Computed properties of Ba3TcO6 (C2/m)

The starting structure is a calculated one from the Open Quantum Materials Database.

Method
VASP relaxed the cell in r2SCAN, with PBE PAW potentials (O, Tc_pv, Ba_sv_GW), a 520 eV cutoff, Gaussian smearing of 0.1 eV. A copy was also relaxed with PBEsol (VASP) and the machine-learned potential MACE-MPA-0.

Computing times, on virtual CPUs of a shared Intel Xeon server
Method | k-points | One run
r2SCAN (VASP) | 6×6×6 | not given
PBEsol (VASP) | 6×6×6 | not given
MACE-MPA-0 | n/a | under 1 s on 1 CPU
PBEsol+DMFT (w2dynamics) | 6×6×6 | 41 min on 8 CPUs
One run is the wall time to compute the 10-atom cell from scratch, at fixed geometry with those k-points, plus any analysis of its bands, orbitals and charges, which differs between methods. DMFT's k-points and times are for primitive cells, which can have fewer atoms, and one run covers its bands and all the iterations of its loop.

The density of states is a broadened average over interpolated bands, and can be 20% or more from the value at the Fermi level itself.

Properties
Property | r2SCAN | PBEsol | MACE-MPA-0
Formation energy (eV/atom) | −2.538 | −2.411 | −2.388
Volume per atom (Å³) | 16.66 | 16.24 | 17.40
Density of states at E_F (states/eV per atom) | 0.68 | 0.62 | n/a
Highest phonon at Γ (cm⁻¹) | n/a | 721 | 679

It has no band gap in r2SCAN, and the states at the Fermi level are mainly Tc d and O p. The hybrid HSE06 in the program VASP has no result, as it failed a test of convergence. Dynamical mean-field theory (PBEsol+DMFT in w2dynamics; U = 4.2 eV and J = 0.58 eV on Tc d; a static U of 8 eV on O p) describes the paramagnet at 600 K. Such results depend on U and J, and some true Mott insulators stay metals. The paramagnet is a metal whose quasiparticles are damped, so its mass enhancement is rough. It has a mass enhancement of 1.8 and unscreened d moments of up to 0.8 μB.

Stability
At 0 K, PBEsol finds no imaginary vibration at the zone centre, though MACE-MPA-0 finds almost no stiffness against one strain.

Structure
The crystal is monoclinic (C2/m). Its primitive cell in extended XYZ format, in Å:
10
Lattice="5.2178 -3.0268 0.0004 5.2178 3.0268 0.0004 -3.469 0 5.2746" pbc="T T T"
O 2.368 0 1.088
O 4.598 0 4.187
O 4.588 -1.355 1.838
O 2.378 1.355 3.437
O 2.378 -1.355 3.437
O 4.588 1.355 1.838
Tc 3.483 0 2.638
Ba 0 0 0
Ba 0 0 3.829
Ba 6.966 0 1.447